Relaxed structures: TiMoSi2

One point defect at a time was put into TiMoSi2: Si vacancy (next to 3 Mo, 2 Si and 4 Ti); Si-on-Ti antisite; Mo-on-Ti antisite. The perfect cell has 32 atoms. Its lattice was held, and the atoms relaxed.

A neutral Si vacancy (next to 3 Mo, 2 Si and 4 Ti) in TiMoSi2 (Pmn21), 32-atom cell, relaxed in PBE (VASP):
31
Lattice="7.9275 0 0 -3.9637 -6.0665 -4.8558 3.9637 6.0665 -4.8558" pbc="T T T"
Si 1.979 -1.316 -8.001
Si 5.948 -1.316 -8.001
Ti 3.964 0.376 -7.94
Ti 7.927 0.532 -7.922
Mo -1.861 -3.46 -6.594
Mo 1.861 -3.46 -6.594
Si 3.964 -1.988 -6.625
Mo 1.853 2.571 -6.615
Mo 6.074 2.571 -6.615
Si 0 -1.662 -6.492
Si 3.964 -4.628 -5.639
Si 3.964 1.426 -5.612
Si 0 -4.88 -5.521
Ti 2.15 -0.455 -5.547
Ti 5.778 -0.455 -5.547
Mo 3.964 -2.53 -4.185
Si 1.942 1.803 -4.17
Si 5.985 1.803 -4.17
Mo 7.927 3.418 -4.155
Mo 3.964 3.497 -4.153
Si -1.98 -4.23 -4.149
Si 1.98 -4.23 -4.149
Mo 0 -2.632 -4.142
Si 1.982 -1.33 -3.136
Si 5.946 -1.33 -3.136
Ti 7.927 0.399 -3.128
Ti 3.964 0.462 -3.121
Si 0 -1.944 -1.726
Si 3.964 -1.766 -1.656
Ti 1.862 -0.419 -0.683
Ti 6.065 -0.419 -0.683

A neutral Si-on-Ti antisite in TiMoSi2 (Pmn21), 32-atom cell, relaxed in PBE (VASP):
32
Lattice="7.9275 0 0 -3.9637 -6.0665 -4.8558 3.9637 6.0665 -4.8558" pbc="T T T"
Si 1.958 -1.294 -8.03
Si 5.97 -1.294 -8.03
Ti 3.964 0.4 -7.989
Si 7.927 1.007 -7.807
Mo -1.988 -3.484 -6.575
Mo 1.988 -3.484 -6.575
Si 3.964 -1.872 -6.593
Si 0 -1.824 -6.592
Mo 1.935 2.541 -6.633
Mo 5.992 2.541 -6.633
Si 0 -4.753 -5.619
Si 3.964 -4.731 -5.555
Ti 2.021 -0.448 -5.55
Ti 5.906 -0.448 -5.55
Si 3.964 1.344 -5.616
Si 7.927 1.278 -5.449
Si -1.919 -4.266 -4.159
Si 1.919 -4.266 -4.159
Mo 0 -2.621 -4.168
Mo 3.964 -2.584 -4.167
Mo 3.964 3.406 -4.172
Mo 7.927 3.434 -4.162
Si 1.984 1.838 -4.118
Si 5.944 1.838 -4.118
Si 1.977 -1.345 -3.161
Si 5.951 -1.345 -3.161
Ti 3.964 0.409 -3.144
Ti 7.927 0.402 -3.069
Si 0 -1.907 -1.693
Si 3.964 -1.833 -1.715
Ti 2.017 -0.453 -0.713
Ti 5.911 -0.453 -0.713

A neutral Mo-on-Ti antisite in TiMoSi2 (Pmn21), 32-atom cell, relaxed in PBE (VASP):
32
Lattice="7.9275 0 0 -3.9637 -6.0665 -4.8558 3.9637 6.0665 -4.8558" pbc="T T T"
Si 1.985 -1.313 -8.001
Si 5.942 -1.313 -8.001
Ti 3.964 0.424 -7.957
Mo 7.927 0.427 -7.985
Mo -1.958 -3.468 -6.587
Mo 1.958 -3.468 -6.587
Si 3.964 -1.893 -6.562
Si 0 -1.829 -6.568
Mo 1.993 2.6 -6.59
Mo 5.934 2.6 -6.59
Si 0 -4.756 -5.556
Si 3.964 -4.747 -5.594
Si 3.964 1.337 -5.567
Si 7.927 1.313 -5.616
Ti 2.02 -0.427 -5.537
Ti 5.907 -0.427 -5.537
Mo 0 -2.575 -4.185
Mo 7.927 3.448 -4.161
Mo 3.964 3.52 -4.179
Si -1.973 -4.219 -4.127
Si 1.973 -4.219 -4.127
Mo 3.964 -2.628 -4.14
Si 1.985 1.857 -4.138
Si 5.943 1.857 -4.138
Si 1.986 -1.321 -3.151
Si 5.942 -1.321 -3.151
Ti 3.964 0.434 -3.11
Ti 7.927 0.433 -3.132
Si 3.964 -1.868 -1.699
Si 0 -1.838 -1.73
Ti 1.991 -0.442 -0.69
Ti 5.936 -0.442 -0.69
